Relaxed structures: Ga6P3As2Sb

In Ga6P3As2Sb, one As atom in 6 (site 2 of 2) was replaced by S, Ge or Sn. All runs used one cell of 36 atoms, in which the atoms and the lattice relaxed.

Ga6P3As2Sb (Cm), relaxed in r2SCAN:
{"group": "Cm", "cell": {"a": 13.219, "b": 3.987, "c": 11.271, "beta": 115.21}, "sites": [["As", "2a", 0.1681, 0, 0.7144], ["As", "2a", 0.3319, 0.5, 0.0362], ["Ga", "2a", 0.002, 0, 0.9974], ["Ga", "2a", 0.1623, 0.5, 0.8348], ["Ga", "2a", 0.1791, 0.5, 0.3302], ["Ga", "2a", 0.324, 0, 0.1555], ["Ga", "2a", 0.3344, 0, 0.6676], ["Ga", "2a", 0.4978, 0.5, 0.515], ["P", "2a", 0.1675, 0, 0.2036], ["P", "2a", 0.3329, 0.5, 0.5459], ["P", "2a", 0.4992, 0, 0.8747], ["Sb", "2a", 0.0009, 0.5, 0.3748]]}

Ga6P3As2Sb (Cm), relaxed in r2SCAN+D3(BJ):
{"group": "Cm", "cell": {"a": 13.156, "b": 3.968, "c": 11.217, "beta": 115.21}, "sites": [["As", "2a", 0.1682, 0, 0.7145], ["As", "2a", 0.332, 0.5, 0.0362], ["Ga", "2a", 0.0021, 0, 0.9974], ["Ga", "2a", 0.1622, 0.5, 0.8348], ["Ga", "2a", 0.1792, 0.5, 0.3301], ["Ga", "2a", 0.3239, 0, 0.1554], ["Ga", "2a", 0.3343, 0, 0.6676], ["Ga", "2a", 0.4978, 0.5, 0.5152], ["P", "2a", 0.1674, 0, 0.2036], ["P", "2a", 0.3328, 0.5, 0.5459], ["P", "2a", 0.4991, 0, 0.8746], ["Sb", "2a", 0.001, 0.5, 0.3747]]}

Ga6P3As2Sb (Cm), relaxed in HSE06:
{"group": "Cm", "cell": {"a": 13.26, "b": 3.993, "c": 11.302, "beta": 115.27}, "sites": [["As", "2a", 0.168, 0, 0.9636], ["As", "2a", 0.3319, 0.5, 0.2858], ["Ga", "2a", 0.0024, 0, 0.4852], ["Ga", "2a", 0.1655, 0.5, 0.3324], ["Ga", "2a", 0.1761, 0.5, 0.8443], ["Ga", "2a", 0.321, 0, 0.6698], ["Ga", "2a", 0.3378, 0, 0.1652], ["Ga", "2a", 0.4979, 0.5, 0.0025], ["P", "2a", 0.0007, 0.5, 0.1253], ["P", "2a", 0.1671, 0, 0.4542], ["P", "2a", 0.3326, 0.5, 0.7963], ["Sb", "2a", 0.499, 0, 0.6253]]}

S substituting for As (site 2 of 2) in Ga6P3As2Sb (Cm), 1 in 6, relaxed in r2SCAN:
36
Lattice="6.6471 5.9811 0.0001 -6.6471 5.9811 -0.0001 -4.8338 0 10.1929" pbc="T T T"
Ga -0.042 3.986 0.025
Ga 6.566 5.981 0.028
Ga -0.042 7.976 0.025
P -0.579 1.996 1.278
P -0.6 5.981 1.263
P -0.579 9.966 1.278
Ga -2.93 1.981 1.684
Ga -2.924 5.981 1.699
Ga -2.93 9.981 1.684
As -3.619 3.981 2.897
As 3.027 5.981 2.913
As -3.619 7.981 2.897
Ga 0.591 1.989 3.394
Ga 0.584 5.981 3.39
Ga 0.591 9.973 3.394
P 0.02 3.983 4.627
P -6.631 5.981 4.632
P 0.02 7.979 4.627
Ga -2.303 3.992 4.942
Ga -8.958 5.981 4.939
Ga -2.303 7.97 4.942
Sb -3.057 1.985 6.378
Sb -3.036 5.981 6.377
Sb -3.057 9.977 6.378
Ga 1.003 3.976 6.827
Ga -5.623 5.981 6.818
Ga 1.003 7.986 6.827
P -6.084 4.006 8.128
P 0.577 5.981 8.105
P -6.084 7.956 8.128
Ga -8.375 3.971 8.597
Ga -1.724 5.981 8.604
Ga -8.375 7.991 8.597
As -2.424 3.981 9.838
S -9.043 5.981 9.827
As -2.424 7.981 9.838

S substituting for As (site 2 of 2) in Ga6P3As2Sb (Cm), 1 in 6, relaxed in PBEsol:
36
Lattice="6.6288 5.9678 -0.0002 -6.6288 5.9678 0.0002 -4.8209 0 10.1664" pbc="T T T"
Ga -0.042 3.978 0.026
Ga 6.558 5.968 0.027
Ga -0.042 7.957 0.026
P -0.572 1.991 1.274
P -0.599 5.968 1.259
P -0.572 9.944 1.274
Ga -2.916 1.974 1.679
Ga -2.922 5.968 1.69
Ga -2.916 9.962 1.679
As -3.611 3.969 2.887
As 3.014 5.968 2.904
As -3.611 7.966 2.887
Ga 0.59 1.985 3.386
Ga 0.578 5.968 3.381
Ga 0.59 9.95 3.386
P 0.023 3.974 4.615
P -6.61 5.968 4.62
P 0.023 7.961 4.615
Ga -2.296 3.984 4.928
Ga -8.934 5.968 4.926
Ga -2.296 7.952 4.928
Sb -3.053 1.982 6.362
Sb -3.027 5.968 6.362
Sb -3.053 9.953 6.362
Ga 0.995 3.965 6.811
Ga -5.608 5.968 6.802
Ga 0.995 7.971 6.811
P -6.067 3.999 8.107
P 0.584 5.968 8.084
P -6.067 7.937 8.107
Ga -8.357 3.968 8.578
Ga -1.713 5.968 8.583
Ga -8.357 7.967 8.578
As -2.419 3.973 9.812
S -9.03 5.968 9.802
As -2.419 7.962 9.812

S substituting for As (site 2 of 2) in Ga6P3As2Sb (Cm), 1 in 6, relaxed in r2SCAN+D3(BJ):
36
Lattice="6.6126 5.9517 0.0013 -6.6126 5.9517 -0.0013 -4.8068 0 10.1429" pbc="T T T"
Ga -0.042 3.967 0.025
Ga 6.537 5.952 0.027
Ga -0.042 7.937 0.025
P -0.573 1.986 1.271
P -0.595 5.952 1.256
P -0.573 9.918 1.271
Ga -2.911 1.97 1.676
Ga -2.908 5.952 1.689
Ga -2.911 9.933 1.676
As -3.6 3.961 2.881
As 3.01 5.952 2.9
As -3.6 7.942 2.881
Ga 0.589 1.979 3.377
Ga 0.58 5.952 3.373
Ga 0.589 9.924 3.377
P 0.023 3.963 4.604
P -6.595 5.952 4.607
P 0.023 7.94 4.604
Ga -2.29 3.972 4.917
Ga -8.911 5.952 4.913
Ga -2.29 7.931 4.917
Sb -3.042 1.976 6.349
Sb -3.02 5.952 6.347
Sb -3.042 9.927 6.349
Ga 0.994 3.955 6.795
Ga -5.595 5.952 6.784
Ga 0.994 7.948 6.795
P -6.051 3.987 8.088
P 0.578 5.952 8.066
P -6.051 7.916 8.088
Ga -8.331 3.953 8.556
Ga -1.712 5.952 8.564
Ga -8.331 7.95 8.556
As -2.41 3.962 9.791
S -8.995 5.952 9.779
As -2.41 7.942 9.791

S substituting for As (site 2 of 2) in Ga6P3As2Sb (Cm), 1 in 6, relaxed in HSE06:
36
Lattice="6.6374 6.0027 0.0012 -6.6374 6.0027 -0.0012 -4.8251 0 10.1995" pbc="T T T"
Ga -0.042 4 0.025
Ga 6.557 6.003 0.023
Ga -0.042 8.005 0.025
P -0.573 2 1.276
P -0.592 6.003 1.262
P -0.573 10.005 1.276
Ga -2.929 1.988 1.688
Ga -2.925 6.003 1.693
Ga -2.929 10.018 1.688
As -3.614 3.999 2.895
As 3.022 6.003 2.92
As -3.614 8.007 2.895
Ga 0.591 1.997 3.397
Ga 0.582 6.003 3.395
Ga 0.591 10.008 3.397
P 0.026 3.999 4.627
P -6.611 6.003 4.63
P 0.026 8.007 4.627
Ga -2.305 4.004 4.95
Ga -8.943 6.003 4.948
Ga -2.305 8.002 4.95
Sb -3.048 1.991 6.387
Sb -3.031 6.003 6.378
Sb -3.048 10.015 6.387
Ga 1.001 3.99 6.832
Ga -5.612 6.003 6.826
Ga 1.001 8.015 6.832
P -6.07 4.019 8.13
P 0.58 6.003 8.105
P -6.07 7.986 8.13
Ga -8.368 3.987 8.613
Ga -1.726 6.003 8.609
Ga -8.368 8.018 8.613
As -2.418 3.999 9.841
S -9.033 6.003 9.832
As -2.418 8.006 9.841

Ge substituting for As (site 2 of 2) in Ga6P3As2Sb (Cm), 1 in 6, relaxed in r2SCAN:
36
Lattice="6.6431 5.9307 -0.018 -6.6431 5.9307 0.018 -4.8586 0 10.2427" pbc="T T T"
Ga -0.037 3.951 0.031
Ga -6.642 5.931 0.04
Ga -0.037 7.911 0.031
P -0.621 1.976 1.287
P -0.596 5.931 1.294
P -0.621 9.885 1.287
Ga -2.957 5.931 1.641
Ga -2.96 1.987 1.69
Ga -2.96 9.874 1.69
As -3.634 3.965 2.932
As 3.017 5.931 2.915
As -3.634 7.897 2.932
Ga 0.579 1.976 3.383
Ga 0.592 5.931 3.388
Ga 0.579 9.885 3.383
P 0.019 3.955 4.65
P -6.63 5.931 4.668
P 0.019 7.907 4.65
Ga -2.307 3.953 4.928
Ga -2.307 7.908 4.928
Ga -8.952 5.931 4.961
Sb -3.047 1.982 6.437
Sb -3.072 5.931 6.42
Sb -3.047 9.879 6.437
Ga 1.011 3.963 6.858
Ga -5.652 5.931 6.878
Ga 1.011 7.899 6.858
P -6.09 3.941 8.163
P 0.531 5.931 8.154
P -6.09 7.92 8.163
Ga -1.761 5.931 8.649
Ga -8.384 3.986 8.698
Ga -8.384 7.875 8.698
As -2.457 3.951 9.859
Ge -9.119 5.931 9.881
As -2.457 7.91 9.859

Ge substituting for As (site 2 of 2) in Ga6P3As2Sb (Cm), 1 in 6, relaxed in PBEsol:
36
Lattice="6.6274 5.9281 -0.0144 -6.6274 5.9281 0.0144 -4.8418 0 10.1872" pbc="T T T"
Ga -0.01 0 0.023
Ga -0.039 3.947 0.03
Ga -0.039 7.909 0.03
P -0.619 1.975 1.278
P -0.59 5.928 1.284
P -0.619 9.881 1.278
Ga -2.94 5.928 1.631
Ga -2.951 1.986 1.682
Ga -2.951 9.87 1.682
As -3.628 3.965 2.913
As 3.009 5.928 2.903
As -3.628 7.892 2.913
Ga 0.576 1.974 3.368
Ga 0.591 5.928 3.375
Ga 0.576 9.882 3.368
P 0.024 3.952 4.624
P -6.611 5.928 4.639
P 0.024 7.904 4.624
Ga -2.298 3.952 4.91
Ga -8.929 5.928 4.939
Ga -2.298 7.904 4.91
Sb -3.035 1.979 6.402
Sb -3.063 5.928 6.38
Sb -3.035 9.877 6.402
Ga 1.014 3.963 6.821
Ga -5.636 5.928 6.838
Ga 1.014 7.893 6.821
P -6.067 3.939 8.114
P 0.535 5.928 8.111
P -6.067 7.917 8.114
Ga -1.753 5.928 8.6
Ga -8.352 3.981 8.651
Ga -8.352 7.875 8.651
As -2.448 3.95 9.805
Ge -9.101 5.928 9.821
As -2.448 7.906 9.805

Ge substituting for As (site 2 of 2) in Ga6P3As2Sb (Cm), 1 in 6, relaxed in r2SCAN+D3(BJ):
36
Lattice="6.6111 5.8955 -0.0193 -6.6111 5.8955 0.0193 -4.8373 0 10.2" pbc="T T T"
Ga -0.038 3.928 0.031
Ga -6.612 5.896 0.041
Ga -0.038 7.863 0.031
P -0.618 1.964 1.282
P -0.592 5.896 1.29
P -0.618 9.827 1.282
Ga -2.943 5.896 1.633
Ga -2.945 1.976 1.683
Ga -2.945 9.815 1.683
As -3.618 3.943 2.92
As 3 5.896 2.901
As -3.618 7.848 2.92
Ga 0.576 1.964 3.368
Ga 0.589 5.896 3.373
Ga 0.576 9.827 3.368
P 0.021 3.931 4.632
P -6.596 5.896 4.65
P 0.021 7.86 4.632
Ga -2.295 3.928 4.904
Ga -8.908 5.896 4.938
Ga -2.295 7.863 4.904
Sb -3.035 1.971 6.413
Sb -3.06 5.896 6.395
Sb -3.035 9.82 6.413
Ga 1.002 3.94 6.828
Ga 1.002 7.851 6.828
Ga -5.629 5.896 6.851
P -6.061 3.918 8.13
P 0.528 5.896 8.121
P -6.061 7.873 8.13
Ga -1.754 5.896 8.613
Ga -8.345 3.965 8.663
Ga -8.345 7.826 8.663
As -2.449 3.927 9.817
Ge -9.079 5.896 9.843
As -2.449 7.864 9.817

Ge substituting for As (site 2 of 2) in Ga6P3As2Sb (Cm), 1 in 6, relaxed in HSE06:
36
Lattice="6.6708 5.9433 -0.0211 -6.6708 5.9433 0.0211 -4.8835 0 10.2677" pbc="T T T"
Ga -0.037 3.958 0.03
Ga -6.678 5.943 0.043
Ga -0.037 7.928 0.03
P -0.626 1.981 1.291
P -0.595 5.943 1.296
P -0.626 9.906 1.291
Ga -2.964 5.943 1.649
Ga -2.972 1.992 1.697
Ga -2.972 9.895 1.697
As -3.654 3.974 2.941
As 3.027 5.943 2.922
As -3.654 7.913 2.941
Ga 0.578 1.98 3.39
Ga 0.592 5.943 3.395
Ga 0.578 9.907 3.39
P 0.017 3.963 4.661
P -6.66 5.943 4.682
P 0.017 7.924 4.661
Ga -2.316 3.961 4.942
Ga -2.316 7.926 4.942
Ga -8.99 5.943 4.978
Sb -3.09 5.943 6.436
Sb -3.066 1.986 6.457
Sb -3.066 9.9 6.457
Ga 1.012 3.972 6.871
Ga -5.677 5.943 6.895
Ga 1.012 7.914 6.871
P -6.116 3.949 8.182
P 0.528 5.943 8.171
P -6.116 7.938 8.182
Ga -8.415 3.99 8.721
Ga -1.771 5.943 8.667
Ga -8.415 7.896 8.721
As -2.473 3.961 9.879
Ge -9.167 5.943 9.901
As -2.473 7.925 9.879

Sn substituting for As (site 2 of 2) in Ga6P3As2Sb (Cm), 1 in 6, relaxed in r2SCAN:
36
Lattice="6.6791 6.0075 -0.0052 -6.6791 6.0075 0.0052 -4.8652 0 10.1832" pbc="T T T"
Ga -0.04 3.988 0.027
Ga 6.53 6.008 0.033
Ga -0.04 8.027 0.027
P -0.658 2.014 1.29
P -0.552 6.008 1.288
P -0.658 10.001 1.29
Ga -2.994 2.016 1.701
Ga -2.876 6.008 1.734
Ga -2.994 9.999 1.701
As -3.659 4.014 2.923
As 3.051 6.008 2.927
As -3.659 8.001 2.923
Ga 0.576 1.994 3.374
Ga 0.627 6.008 3.389
Ga 0.576 10.021 3.374
P 0.025 4.007 4.618
P -6.662 6.008 4.625
P 0.025 8.009 4.618
Ga -2.312 4.006 4.932
Ga -2.312 8.009 4.932
Ga -8.981 6.008 4.953
Sb -3.037 2.002 6.373
Sb -3.082 6.008 6.35
Sb -3.037 10.013 6.373
Ga 1.056 4.027 6.812
Ga -5.658 6.008 6.817
Ga 1.056 7.988 6.812
P -6.073 3.976 8.086
P 0.503 6.008 8.093
P -6.073 8.04 8.086
Ga -8.358 3.91 8.592
Ga -1.791 6.008 8.584
Ga -8.358 8.105 8.592
As -2.454 4.032 9.813
Sn -9.177 6.008 9.785
As -2.454 7.983 9.813

Sn substituting for As (site 2 of 2) in Ga6P3As2Sb (Cm), 1 in 6, relaxed in PBEsol:
36
Lattice="6.663 5.9924 -0.005 -6.663 5.9924 0.005 -4.8531 0 10.1494" pbc="T T T"
Ga -0.041 3.977 0.027
Ga 6.507 5.992 0.035
Ga -0.041 8.007 0.027
P -0.657 2.009 1.286
P -0.547 5.992 1.282
P -0.657 9.976 1.286
Ga -2.986 2.012 1.697
Ga -2.864 5.992 1.723
Ga -2.986 9.973 1.697
As -3.654 4.006 2.911
As 3.041 5.992 2.918
As -3.654 7.978 2.911
Ga 0.573 1.989 3.363
Ga 0.624 5.992 3.38
Ga 0.573 9.996 3.363
P 0.028 3.996 4.602
P -6.643 5.992 4.609
P 0.028 7.989 4.602
Ga -2.305 3.994 4.915
Ga -8.956 5.992 4.937
Ga -2.305 7.991 4.915
Sb -3.078 5.992 6.327
Sb -3.03 1.995 6.357
Sb -3.03 9.99 6.357
Ga 1.052 4.019 6.789
Ga -5.648 5.992 6.795
Ga 1.052 7.966 6.789
P -6.053 3.966 8.057
P 0.503 5.992 8.066
P -6.053 8.019 8.057
Ga -8.331 3.901 8.566
Ga -1.787 5.992 8.554
Ga -8.331 8.084 8.566
As -2.45 4.021 9.781
Sn -9.161 5.992 9.752
As -2.45 7.964 9.781

Sn substituting for As (site 2 of 2) in Ga6P3As2Sb (Cm), 1 in 6, relaxed in r2SCAN+D3(BJ):
36
Lattice="6.6473 5.977 -0.0053 -6.6473 5.977 0.0053 -4.8422 0 10.1345" pbc="T T T"
Ga -0.04 3.968 0.026
Ga 6.494 5.977 0.034
Ga -0.04 7.986 0.026
P -0.655 2.005 1.284
P -0.548 5.977 1.282
P -0.655 9.949 1.284
Ga -2.979 2.007 1.693
Ga -2.86 5.977 1.724
Ga -2.979 9.947 1.693
As -3.643 3.994 2.909
As 3.034 5.977 2.912
As -3.643 7.96 2.909
Ga 0.574 1.984 3.357
Ga 0.624 5.977 3.373
Ga 0.574 9.971 3.357
P 0.027 3.986 4.595
P -6.628 5.977 4.602
P 0.027 7.968 4.595
Ga -2.299 3.986 4.907
Ga -8.937 5.977 4.927
Ga -2.299 7.968 4.907
Sb -3.023 1.991 6.345
Sb -3.07 5.977 6.32
Sb -3.023 9.963 6.345
Ga 1.05 4.008 6.779
Ga -5.634 5.977 6.785
Ga 1.05 7.946 6.779
P -6.042 3.956 8.047
P -6.042 7.998 8.047
P 0.5 5.977 8.053
Ga -1.784 5.977 8.543
Ga -8.316 3.89 8.551
Ga -8.316 8.064 8.551
Sn -9.137 5.977 9.742
As -2.444 4.01 9.767
As -2.444 7.944 9.767
